Relaxed structures: W3MoS2Se6

A uniaxial stress strained W3MoS2Se6 along [010]. Positive strain is tensile. Indices refer to the conventional cell of the ordered crystal (Pm). The atoms and the rest of the lattice relaxed, so that the only stress is the imposed one.

W3MoS2Se6 (Pm), relaxed in optB88-vdW (CP2K):
{"group": "Pm", "cell": {"a": 5.72, "b": 3.303, "c": 13.123, "beta": 90.0}, "sites": [["Mo", "1a", 0.662, 0, 0.7523], ["S", "1a", 0.3303, 0, 0.8683], ["S", "1b", 0.1687, 0.5, 0.3684], ["Se", "1a", 0.33, 0, 0.6213], ["Se", "1a", 0.6677, 0, 0.124], ["Se", "1a", 0.6687, 0, 0.3816], ["Se", "1b", 0.1698, 0.5, 0.1207], ["Se", "1b", 0.8318, 0.5, 0.8818], ["Se", "1b", 0.8329, 0.5, 0.6242], ["W", "1a", 0.3313, 0, 0.2524], ["W", "1b", 0.1674, 0.5, 0.7528], ["W", "1b", 0.8395, 0.5, 0.2522]]}

W3MoS2Se6 (Pm), +1.5% uniaxial strain along [010], relaxed in PBE+D3(BJ) (GPAW):
{"group": "Pm", "cell": {"a": 5.602, "b": 3.293, "c": 12.597, "beta": 90.03}, "sites": [["Mo", "1a", 0.6626, 0, 0.7521], ["S", "1a", 0.3306, 0, 0.8732], ["S", "1b", 0.1696, 0.5, 0.3735], ["Se", "1a", 0.3294, 0, 0.6169], ["Se", "1a", 0.668, 0, 0.1191], ["Se", "1a", 0.6698, 0, 0.3861], ["Se", "1b", 0.1707, 0.5, 0.1162], ["Se", "1b", 0.8301, 0.5, 0.8857], ["Se", "1b", 0.8315, 0.5, 0.6196], ["W", "1a", 0.3315, 0, 0.2525], ["W", "1b", 0.1677, 0.5, 0.7528], ["W", "1b", 0.8384, 0.5, 0.2521]]}

W3MoS2Se6 (Pm), +1.5% uniaxial strain along [010], relaxed in optB88-vdW (CP2K):
{"group": "Pm", "cell": {"a": 5.701, "b": 3.353, "c": 13.088, "beta": 90.0}, "sites": [["Mo", "1a", 0.6603, 0, 0.7523], ["S", "1a", 0.3273, 0, 0.868], ["S", "1b", 0.1715, 0.5, 0.3682], ["Se", "1a", 0.3272, 0, 0.6214], ["Se", "1a", 0.6704, 0, 0.1243], ["Se", "1a", 0.6714, 0, 0.3816], ["Se", "1b", 0.1726, 0.5, 0.1208], ["Se", "1b", 0.829, 0.5, 0.8816], ["Se", "1b", 0.8302, 0.5, 0.6244], ["W", "1a", 0.3329, 0, 0.2524], ["W", "1b", 0.1659, 0.5, 0.7527], ["W", "1b", 0.8411, 0.5, 0.2523]]}

W3MoS2Se6 (Pm), +3% uniaxial strain along [010], relaxed in PBE+D3(BJ) (GPAW):
{"group": "Pm", "cell": {"a": 5.584, "b": 3.342, "c": 12.568, "beta": 90.03}, "sites": [["Mo", "1a", 0.6614, 0, 0.7522], ["S", "1a", 0.3281, 0, 0.8728], ["S", "1b", 0.172, 0.5, 0.3732], ["Se", "1a", 0.327, 0, 0.6171], ["Se", "1a", 0.6704, 0, 0.1194], ["Se", "1a", 0.6723, 0, 0.3859], ["Se", "1b", 0.173, 0.5, 0.1165], ["Se", "1b", 0.8278, 0.5, 0.8855], ["Se", "1b", 0.8292, 0.5, 0.6199], ["W", "1a", 0.3326, 0, 0.2525], ["W", "1b", 0.1667, 0.5, 0.7528], ["W", "1b", 0.8395, 0.5, 0.2522]]}

W3MoS2Se6 (Pm), +3% uniaxial strain along [010], relaxed in optB88-vdW (CP2K):
{"group": "Pm", "cell": {"a": 5.68, "b": 3.402, "c": 13.051, "beta": 90.01}, "sites": [["Mo", "1a", 0.6592, 0, 0.7522], ["S", "1a", 0.325, 0, 0.8678], ["S", "1b", 0.1739, 0.5, 0.368], ["Se", "1a", 0.3248, 0, 0.6215], ["Se", "1a", 0.6726, 0, 0.1245], ["Se", "1a", 0.6738, 0, 0.3815], ["Se", "1b", 0.1747, 0.5, 0.121], ["Se", "1b", 0.8269, 0.5, 0.8815], ["Se", "1b", 0.828, 0.5, 0.6245], ["W", "1a", 0.3339, 0, 0.2525], ["W", "1b", 0.165, 0.5, 0.7527], ["W", "1b", 0.8422, 0.5, 0.2523]]}

W3MoS2Se6 (Pm), +4.5% uniaxial strain along [010], relaxed in PBE+D3(BJ) (GPAW):
{"group": "Pm", "cell": {"a": 5.564, "b": 3.39, "c": 12.539, "beta": 90.03}, "sites": [["Mo", "1a", 0.6602, 0, 0.7521], ["S", "1a", 0.3255, 0, 0.8725], ["S", "1b", 0.1745, 0.5, 0.3729], ["Se", "1a", 0.3245, 0, 0.6173], ["Se", "1a", 0.6729, 0, 0.1197], ["Se", "1a", 0.6747, 0, 0.3857], ["Se", "1b", 0.1754, 0.5, 0.1167], ["Se", "1b", 0.8254, 0.5, 0.8853], ["Se", "1b", 0.8268, 0.5, 0.6202], ["W", "1a", 0.3336, 0, 0.2526], ["W", "1b", 0.1657, 0.5, 0.7528], ["W", "1b", 0.8407, 0.5, 0.2522]]}

W3MoS2Se6 (Pm), +4.5% uniaxial strain along [010], relaxed in optB88-vdW (CP2K):
{"group": "Pm", "cell": {"a": 5.659, "b": 3.452, "c": 13.014, "beta": 90.02}, "sites": [["Mo", "1a", 0.6575, 0, 0.7523], ["S", "1a", 0.3221, 0, 0.8676], ["S", "1b", 0.1768, 0.5, 0.3678], ["Se", "1a", 0.3219, 0, 0.6215], ["Se", "1a", 0.6754, 0, 0.1247], ["Se", "1a", 0.6767, 0, 0.3814], ["Se", "1b", 0.1775, 0.5, 0.1211], ["Se", "1b", 0.8241, 0.5, 0.8814], ["Se", "1b", 0.8252, 0.5, 0.6247], ["W", "1a", 0.3354, 0, 0.2525], ["W", "1b", 0.1635, 0.5, 0.7527], ["W", "1b", 0.8438, 0.5, 0.2524]]}

W3MoS2Se6 (Pm), +4.5% uniaxial strain along [010], other dimensions held, relaxed in PBE+D3(BJ) (GPAW):
{"group": "Pm", "cell": {"a": 5.617, "b": 3.39, "c": 12.624, "beta": 90.03}, "sites": [["Mo", "1a", 0.6605, 0, 0.7521], ["S", "1a", 0.3266, 0, 0.8714], ["S", "1b", 0.1733, 0.5, 0.3717], ["Se", "1a", 0.3257, 0, 0.6185], ["Se", "1a", 0.6717, 0, 0.1209], ["Se", "1a", 0.6734, 0, 0.3845], ["Se", "1b", 0.1742, 0.5, 0.1179], ["Se", "1b", 0.8268, 0.5, 0.8841], ["Se", "1b", 0.828, 0.5, 0.6214], ["W", "1a", 0.3331, 0, 0.2525], ["W", "1b", 0.1662, 0.5, 0.7527], ["W", "1b", 0.8404, 0.5, 0.2522]]}

W3MoS2Se6 (Pm), +4.5% uniaxial strain along [010], other dimensions held, relaxed in optB88-vdW (CP2K):
{"group": "Pm", "cell": {"a": 5.72, "b": 3.452, "c": 13.126, "beta": 90.0}, "sites": [["Mo", "1a", 0.658, 0, 0.7523], ["S", "1a", 0.3233, 0, 0.8664], ["S", "1b", 0.1753, 0.5, 0.3665], ["Se", "1a", 0.3234, 0, 0.623], ["Se", "1a", 0.6741, 0, 0.1261], ["Se", "1a", 0.6751, 0, 0.3798], ["Se", "1b", 0.1761, 0.5, 0.1224], ["Se", "1b", 0.8257, 0.5, 0.88], ["Se", "1b", 0.8268, 0.5, 0.6262], ["W", "1a", 0.3346, 0, 0.2524], ["W", "1b", 0.1642, 0.5, 0.7528], ["W", "1b", 0.8435, 0.5, 0.2523]]}
